Sn4S2Se5Te (P3m1)

This crystal was derived from Zr4S2Se5Te (P3m1; itself made from ZrSe2 by substitution) by replacing Zr by Sn.

Method
r2SCAN+D3(BJ): meta-GGA DFT (VASP), gave the structure
rev-vdW-DF2: plane-wave DFT (VASP), relaxed for itself

Computing times, on virtual CPUs of a shared Intel Xeon server
Method | k-points | One run
r2SCAN+D3(BJ) (VASP) | 9×9×1 | 5.9 min on 2 CPUs
rev-vdW-DF2 (VASP) | 9×9×1 | 5.6 min on 4 CPUs
r2SCAN (VASP) | 9×9×1 | 32 min on 1 CPU
HSE06+D3(BJ) (VASP) | 8×8×1 | 30 min on 16 CPUs
HSE12s (VASP) | 5×5×1 | 12 min on 16 CPUs
One run is the wall time to compute the 12-atom cell from scratch, at fixed geometry with those k-points, plus any analysis of its bands, orbitals and charges, which differs between methods. HSE06+D3(BJ) (VASP) takes its exact exchange from every second k-point along each axis.

The formation energy's elemental references include the S8 molecule. Optical values are for the mean permittivity over polarisations, from direct transitions, broadened by 0.1 eV or more, and lack excitons, local fields and phonons. They have a k-mesh of their own (12×12×2), which can leave them a few per cent off. Free electrons have Gaussian fillings of 0.2 eV here, and an assumed damping of 0.1 eV. In tests on known metals, the reflectance of orange or red light was typically 5 points off, but up to 30 in coloured ones such as copper and gold. In tests on known crystals, the index and extinction at 193 nm were typically 0.1 off, and at times 0.6.

Properties
Formation energy (eV/atom): r2SCAN+D3(BJ) gives −0.411, rev-vdW-DF2 gives −0.332
Volume per atom (Å³): r2SCAN+D3(BJ) gives 26.17, rev-vdW-DF2 gives 26.09
Reflectance at 589 nm (%): r2SCAN+D3(BJ) gives 32.3, rev-vdW-DF2 gives 40.5
Refractive index at 589 nm: r2SCAN+D3(BJ) gives 3.44, rev-vdW-DF2 gives 3.53
Extinction coefficient at 193 nm: r2SCAN+D3(BJ) gives 2.53, rev-vdW-DF2 gives 2.28

It has no band gap in r2SCAN+D3(BJ), and the states at the Fermi level are mainly Te p, Sn s and Se p. It has none in HSE06+D3(BJ) either. LDA in the program GPAW disagrees on the volume per atom, giving 24.24 Å³.

Structure
The crystal is trigonal (P3m1). Its primitive cell in extended XYZ format, in Å:
12
Lattice="1.9059 3.3011 0 -3.8118 0 0 0 0 24.9608" pbc="T T T"
S 0 2.201 17.311
S 0 2.201 23.306
Se 0 2.201 4.418
Se -1.906 1.1 1.339
Se 0 2.201 11.157
Se -1.906 1.1 14.32
Se -1.906 1.1 20.3
Sn 0 0 24.727
Sn 0 0 5.999
Sn 0 0 12.747
Sn 0 0 18.734
Te -1.906 1.1 7.888